Relaxed structures: NaH2N

In NaH2N, a fraction x of the Na atoms was replaced by Li. Every composition used one cell of 16 atoms with 4 of these sites, and the atoms and the lattice relaxed.

NaH2N (Fddd), relaxed in PBEsol (our DFT code) (doubtful):
{"group": "Fddd", "origin": 2, "cell": {"a": 7.851, "b": 8.998, "c": 10.2}, "sites": [["H", "32h", 0.0489, 0.3386, 0.8036], ["N", "16e", 0.1175, 0.375, 0.375], ["Na", "16g", 0.125, 0.125, 0.2715]]}

NaH2N (Fddd), relaxed in r2SCAN (our DFT code):
{"group": "Fddd", "origin": 2, "cell": {"a": 7.838, "b": 9.011, "c": 10.192}, "sites": [["H", "32h", 0.0508, 0.3398, 0.804], ["N", "16e", 0.1162, 0.375, 0.375], ["Na", "16g", 0.125, 0.125, 0.272]]}

NaH2N (Fddd), relaxed in revPBE+D3(BJ) (CP2K) (doubtful: it relaxed to a cell whose proportions differ from the given one's by over 8%):
{"group": "Fddd", "origin": 2, "cell": {"a": 7.486, "b": 9.264, "c": 9.67}, "sites": [["H", "32h", 0.0292, 0.3427, 0.7992], ["N", "16e", 0.1175, 0.375, 0.875], ["Na", "16g", 0.125, 0.125, 0.2828]]}

NaLiH4N2 (Fdd2), relaxed in PBEsol (our DFT code) (doubtful):
{"group": "Fdd2", "cell": {"a": 7.409, "b": 8.424, "c": 9.38}, "sites": [["H", "16b", 0.0595, 0.1759, 0.6637], ["H", "16b", 0.085, 0.2497, 0.8197], ["Li", "8a", 0, 0, 0.8704], ["N", "16b", 0.0151, 0.282, 0.2484], ["Na", "8a", 0, 0, 0.166]]}

NaLiH4N2 (Fdd2), relaxed in r2SCAN (our DFT code):
{"group": "Fdd2", "cell": {"a": 7.466, "b": 8.412, "c": 9.458}, "sites": [["H", "16b", 0.0555, 0.1765, 0.6657], ["H", "16b", 0.0812, 0.2528, 0.8174], ["Li", "8a", 0, 0, 0.8705], ["N", "16b", 0.0174, 0.2817, 0.249], ["Na", "8a", 0, 0, 0.1653]]}

LiH2N (Fddd), relaxed in PBEsol (our DFT code) (doubtful):
{"group": "Fddd", "origin": 2, "cell": {"a": 6.68, "b": 7.081, "c": 10.445}, "sites": [["H", "32h", 0.0264, 0.302, 0.169], ["Li", "16g", 0.125, 0.125, 0.5069], ["N", "16f", 0.125, 0.3566, 0.625]]}

LiH2N (Fddd), relaxed in r2SCAN (our DFT code):
{"group": "Fddd", "origin": 2, "cell": {"a": 6.735, "b": 7.14, "c": 10.456}, "sites": [["H", "32h", 0.0291, 0.3056, 0.1691], ["Li", "16g", 0.125, 0.125, 0.5062], ["N", "16f", 0.125, 0.3547, 0.625]]}

LiH2N (Fddd), relaxed in revPBE+D3(BJ) (CP2K):
{"group": "Fddd", "origin": 2, "cell": {"a": 6.562, "b": 6.753, "c": 10.404}, "sites": [["H", "32h", 0.0237, 0.2862, 0.1675], ["Li", "16g", 0.125, 0.125, 0.5064], ["N", "16f", 0.125, 0.3681, 0.625]]}
